Relaxed structures: Mg4ScSe5

In Mg4ScSe5, every Sc atom was replaced by Al, Y or In. Each began in the structure of Mg4ScSe5, and the atoms and the lattice relaxed within its symmetry.

Mg4ScSe5 (I4/mmm), relaxed in PBEsol (VASP):
{"group": "I4/mmm", "cell": {"a": 3.835, "c": 27.483}, "sites": [["Mg", "4e", 0, 0, 0.2005], ["Mg", "4e", 0, 0, 0.3991], ["Sc", "2a", 0, 0, 0], ["Se", "2b", 0, 0, 0.5], ["Se", "4e", 0, 0, 0.1], ["Se", "4e", 0, 0, 0.3]]}

Mg4AlSe5 (I4/mmm), relaxed in PBEsol (VASP):
{"group": "I4/mmm", "cell": {"a": 3.839, "c": 27.344}, "sites": [["Al", "2a", 0, 0, 0], ["Mg", "4e", 0, 0, 0.2003], ["Mg", "4e", 0, 0, 0.3992], ["Se", "2b", 0, 0, 0.5], ["Se", "4e", 0, 0, 0.0997], ["Se", "4e", 0, 0, 0.3001]]}

Mg4YSe5 (I4/mmm), relaxed in PBEsol (VASP):
{"group": "I4/mmm", "cell": {"a": 3.904, "c": 27.805}, "sites": [["Mg", "4e", 0, 0, 0.2016], ["Mg", "4e", 0, 0, 0.3963], ["Se", "2b", 0, 0, 0.5], ["Se", "4e", 0, 0, 0.1031], ["Se", "4e", 0, 0, 0.299], ["Y", "2a", 0, 0, 0]]}

Mg4InSe5 (I4/mmm), relaxed in PBEsol (VASP):
{"group": "I4/mmm", "cell": {"a": 3.907, "c": 27.85}, "sites": [["In", "2a", 0, 0, 0], ["Mg", "4e", 0, 0, 0.202], ["Mg", "4e", 0, 0, 0.3961], ["Se", "2b", 0, 0, 0.5], ["Se", "4e", 0, 0, 0.1048], ["Se", "4e", 0, 0, 0.299]]}

Mg4YSe5 (I4/mmm), held on the lattice of Mg4ScSe5, relaxed in r2SCAN (VASP):
{"group": "I4/mmm", "cell": {"a": 3.855, "c": 27.607}, "sites": [["Mg", "4e", 0, 0, 0.2017], ["Mg", "4e", 0, 0, 0.3963], ["Se", "2b", 0, 0, 0.5], ["Se", "4e", 0, 0, 0.1039], ["Se", "4e", 0, 0, 0.2989], ["Y", "2a", 0, 0, 0]]}

Mg4YSe5 (I4/mmm), held on the lattice of Mg4ScSe5, relaxed in PBEsol (VASP):
{"group": "I4/mmm", "cell": {"a": 3.835, "c": 27.484}, "sites": [["Mg", "4e", 0, 0, 0.2017], ["Mg", "4e", 0, 0, 0.397], ["Se", "2b", 0, 0, 0.5], ["Se", "4e", 0, 0, 0.1034], ["Se", "4e", 0, 0, 0.2992], ["Y", "2a", 0, 0, 0]]}
